NiW2 (Fm-3m)

NiW2 was modelled from CoSi2 (Fm-3m) by replacing Co by Ni, then replacing Si by W.

How was it computed?
Structure relaxed by PBEsol in the program VASP. Relaxed separately: the machine-learned potential SevenNet-0 and r2SCAN+rVV10 (our DFT code).

Computing times, on virtual CPUs of a shared Intel Xeon (Granite Rapids) server
Method | k-points | One run
PBEsol (VASP) | 11×11×11 | not given
r2SCAN+rVV10 (our DFT code) | 11×11×11 | 14 s on 1 CPU
HSE06 (our DFT code) | 6×6×6 | 66 s on 1 CPU
SevenNet-0 | n/a | under 1 s on 1 CPU
One run is the wall time to compute the 3-atom cell from scratch, at fixed geometry with those k-points, plus any analysis of its bands, orbitals and charges, which differs between methods.

A machine-learned potential finds that this structure, once disturbed, distorts and gains at least 553 meV per atom. The density of states is a broadened average over interpolated bands, and can be 20% or more from the value at the Fermi level itself. PBEsol: This metal's shear constants change too much with the k-mesh or smearing to give. The properties listed below are for a state with no moment on Ni. The Fermi velocity is from interpolated bands, which at times puts it 10 to 20% too low.

Where are the atoms?
The crystal is cubic (Fm-3m). Its primitive cell in JSON:
{"lattice_angstrom": [[0.0, 2.8571, 2.8571], [2.8571, 0.0, 2.8571], [2.8571, 2.8571, 0.0]], "species": ["W", "W", "Ni"], "fractional": [[0.75, 0.75, 0.75], [0.25, 0.25, 0.25], [0.0, 0.0, 0.0]]}

What does the calculation predict?
Method | Formation energy (eV/atom) | Volume per atom (Å³) | Density of states at E_F (states/eV per atom) | Mean Fermi velocity (10⁵ m/s)
PBEsol | 0.806 | 15.55 | 1.22 | 3.6
SevenNet-0 | 0.536 | 15.84 | n/a | n/a
r2SCAN+rVV10 | 0.872 | 15.61 | 1.18 | 3.7

It has no band gap in PBEsol, and the states at the Fermi level are mainly W d and Ni d. With 14×14×14 k-points in place of 11×11×11, PBEsol gives a mean Fermi velocity of 3.9 × 10⁵ m/s.

What is known of its stability?
At 0 K, PBEsol finds it unstable against strain, though r2SCAN+rVV10 finds no imaginary vibration at the zone centre. In PBEsol it is unstable against its elements.